Computed properties of MnFeB (P4/nbm)

This crystal was derived from Mn2B (I4/mcm) by making a 2 + 2 superlattice of Mn and Fe (001) planes.

The geometry is from PBEsol (VASP, 520 eV cutoff) under symmetry constraints. Single-point runs followed with r2SCAN (VASP). Values from the machine-learned potential PET-OMat-S follow a separate relaxation.

Computing times, on virtual CPUs of a shared Intel Xeon server
Method | k-points | One run
PBEsol (VASP) | 7×7×4 | not given
r2SCAN (VASP) | 7×7×4 | not given
PET-OMat-S | n/a | under 1 s on 1 CPU
PBEsol+DMFT (w2dynamics) | 8×8×4 | 13 min on 16 CPUs
One run is the wall time to compute the 24-atom cell from scratch, at fixed geometry with those k-points, plus any analysis of its bands, orbitals and charges, which differs between methods. DMFT's k-points and times are for primitive cells, which can have fewer atoms, and one run covers its bands and all the iterations of its loop.

The formation energy's elemental references include antiferromagnetic fcc Mn. The density of states is a broadened average over interpolated bands, and can be 20% or more from the value at the Fermi level itself. Bulk MnFeB (2 + 2 superlattice) was computed with parallel spins. At its relaxed geometry under PBEsol, one antiparallel start ends about 90 meV per magnetic atom higher, and no other order was tried.

Tetragonal, P4/nbm (No. 125, origin choice 1), with a = 4.990 Å, c = 8.214 Å
B 2b (0, 0, 1/2), 2a (0, 0, 0), 4g (0, 0, 0.252)
Fe 8m (0.336, 0.164, 0.374)
Mn 8m (0.160, 0.340, 0.123)

At 0 K, PET-OMat-S finds no imaginary vibration at the zone centre.

Property | PBEsol | PET-OMat-S | r2SCAN
Formation energy (eV/atom) | −0.423 | −0.349 | n/a
Spin moment per atom (μB) | 0.52 | n/a | 1.09
Volume per atom (Å³) | 8.52 | 8.88 | n/a
Bulk modulus (GPa) | n/a | 171 | n/a
Density of states within 0.4 eV of E_F (states/eV per atom) | 0.98 | n/a | 0.76

It has no band gap in PBEsol, and the states at the Fermi level are mainly Mn d and Fe d. Dynamical mean-field theory (PBEsol+DMFT in w2dynamics; U = 6.6 eV and J = 0.82 eV on Fe d; U = 6 eV and J = 0.76 eV on Mn d) describes the paramagnet at 600 K. Such results depend on U and J. The paramagnet is a Fermi liquid. It has a mass enhancement of 1.8 and unscreened d moments of up to 0.7 μB.